Relaxed structures: Zn2STe

One point defect at a time was put into Zn2STe: Zn vacancy (next to 3 S and 1 Te); S-on-Te antisite; Zn-on-Te antisite. The perfect cell has 28 atoms. Its lattice was held, and the atoms relaxed.

A neutral Zn-on-Te antisite in Zn2STe (R3m), 28-atom cell, relaxed in r2SCAN (VASP):
{"group": "R3", "cell": {"a": 10.779, "c": 19.978}, "sites": [["S", "3a", 0, 0, 0.4123], ["S", "9b", 0.0475, 0.2368, 0.0834], ["S", "9b", 0.1381, 0.7168, 0.4054], ["Te", "9b", 0.0642, 0.2546, 0.5767], ["Te", "9b", 0.1473, 0.7328, 0.911], ["Zn", "3a", 0, 0, 0.2953], ["Zn", "3a", 0, 0, 0.7751], ["Zn", "3a", 0, 0, 0.8901], ["Zn", "9b", 0.0374, 0.2008, 0.97], ["Zn", "9b", 0.0531, 0.2411, 0.4435], ["Zn", "9b", 0.1382, 0.7151, 0.7788], ["Zn", "9b", 0.1481, 0.7291, 0.2902]]}

A neutral Zn-on-Te antisite in Zn2STe (R3m), 28-atom cell, relaxed in PBEsol (VASP):
{"group": "R3", "cell": {"a": 10.707, "c": 19.858}, "sites": [["S", "3a", 0, 0, 0.6986], ["S", "9b", 0.0481, 0.237, 0.37], ["S", "9b", 0.139, 0.7165, 0.6908], ["Te", "9b", 0.0666, 0.2575, 0.8626], ["Te", "9b", 0.1485, 0.7359, 0.1972], ["Zn", "3a", 0, 0, 0.0575], ["Zn", "3a", 0, 0, 0.1728], ["Zn", "3a", 0, 0, 0.5812], ["Zn", "9b", 0.0357, 0.1931, 0.2567], ["Zn", "9b", 0.0532, 0.2414, 0.7293], ["Zn", "9b", 0.1385, 0.7158, 0.065], ["Zn", "9b", 0.149, 0.7313, 0.5752]]}
